Relaxed structures: Co7Pd4Ni5

The amount of Fe in Co7Pd4Ni5 was varied, by putting it in place of one Ni atom (next to 2 Co, 8 Ni and 2 Pd) in cells of 32 and 16 atoms. In each cell the atoms and the lattice relaxed.

Fe substituting for Ni (next to 2 Co, 8 Ni and 2 Pd) in Co7Pd4Ni5 (Pmm2), 10% Fe, spin-polarized, relaxed in PBEsol:
32
Lattice="-2.5721 4.1205 0 -2.5721 -4.1205 0 2.5721 0 17.5537" pbc="T T T"
Co -2.572 -2.06 0.746
Co -2.572 2.06 0.746
Co -3.858 0.004 1.517
Co -1.286 -0.004 1.517
Pd -1.286 -2.06 2.995
Pd -1.286 2.06 2.983
Co -2.572 0 3.77
Co 0 0 3.77
Ni -2.574 -2.06 5.212
Ni -2.57 2.06 5.212
Co -3.858 -0.012 5.852
Co -1.286 0.012 5.852
Fe -1.286 -2.06 7.225
Ni -1.286 2.06 7.242
Ni -2.572 0 7.958
Ni 0 0 7.958
Pd 0.001 -2.06 9.461
Pd -0.001 2.06 9.461
Co -1.286 -0.001 10.275
Co 1.286 0.001 10.275
Ni -1.286 -2.06 11.67
Ni -1.286 2.06 11.683
Co -2.572 0 12.337
Co 0 0 12.337
Pd -0.001 -2.06 13.881
Pd 0.001 2.06 13.881
Ni -1.286 0.002 14.575
Ni 1.286 -0.002 14.575
Co -1.286 -2.06 16.118
Co -1.286 2.06 16.122
Pd -2.572 0 16.826
Pd 0 0 16.826

Fe substituting for Ni (next to 2 Co, 8 Ni and 2 Pd) in Co7Pd4Ni5 (Pmm2), 10% Fe, spin-polarized, relaxed in r2SCAN:
32
Lattice="-2.5887 4.1616 0 -2.5887 -4.1616 0 2.5887 0 17.6875" pbc="T T T"
Co -2.589 -2.081 0.763
Co -2.588 2.081 0.763
Co -3.883 0.004 1.533
Co -1.294 -0.004 1.533
Pd -1.294 -2.081 3.03
Pd -1.294 2.081 3.015
Co -2.589 0 3.808
Co 0 0 3.808
Ni -2.587 -2.081 5.256
Ni -2.59 2.081 5.256
Co -3.883 -0.034 5.902
Co -1.294 0.034 5.902
Fe -1.294 -2.081 7.267
Ni -1.294 2.081 7.306
Ni -2.589 0 8.015
Ni 0 0 8.015
Pd 0.003 -2.081 9.53
Pd -0.003 2.081 9.53
Co -1.294 -0.004 10.363
Co 1.294 0.004 10.363
Ni -1.294 -2.081 11.755
Ni -1.294 2.081 11.765
Co -2.589 0 12.438
Co 0 0 12.438
Pd -0.001 -2.081 13.987
Pd 0.001 2.081 13.987
Ni -1.294 0.001 14.667
Ni 1.294 -0.001 14.667
Co -1.294 -2.081 16.221
Co -1.294 2.081 16.224
Pd -2.589 0 16.948
Pd 0 0 16.948

Fe substituting for Ni (next to 2 Co, 8 Ni and 2 Pd) in Co7Pd4Ni5 (Pmm2), 20% Fe, spin-polarized, relaxed in PBEsol:
16
Lattice="2.5685 0 0 0 4.1211 0 0 0 17.5964" pbc="T T T"
Co 0 2.061 0.744
Co 1.284 0 1.516
Pd 1.284 2.061 2.987
Co 0 0 3.77
Ni 0 2.061 5.216
Co 1.284 0 5.858
Fe 1.284 2.061 7.252
Ni 0 0 7.985
Pd 0 2.061 9.496
Co 1.284 0 10.301
Ni 1.284 2.061 11.717
Co 0 0 12.372
Pd 0 2.061 13.92
Ni 1.284 0 14.613
Co 1.284 2.061 16.158
Pd 0 0 16.867

Fe substituting for Ni (next to 2 Co, 8 Ni and 2 Pd) in Co7Pd4Ni5 (Pmm2), 20% Fe, spin-polarized, relaxed in r2SCAN:
16
Lattice="2.5908 0 0 0 4.165 0 0 0 17.6956" pbc="T T T"
Co 0 2.082 0.762
Co 1.295 0 1.529
Pd 1.295 2.082 3.015
Co 0 0 3.794
Ni 0 2.082 5.248
Co 1.295 0 5.888
Fe 1.295 2.082 7.294
Ni 0 0 8.047
Pd 0 2.082 9.559
Co 1.295 0 10.353
Ni 1.295 2.082 11.788
Co 0 0 12.435
Pd 0 2.082 14.005
Ni 1.295 0 14.664
Co 1.295 2.082 16.234
Pd 0 0 16.95
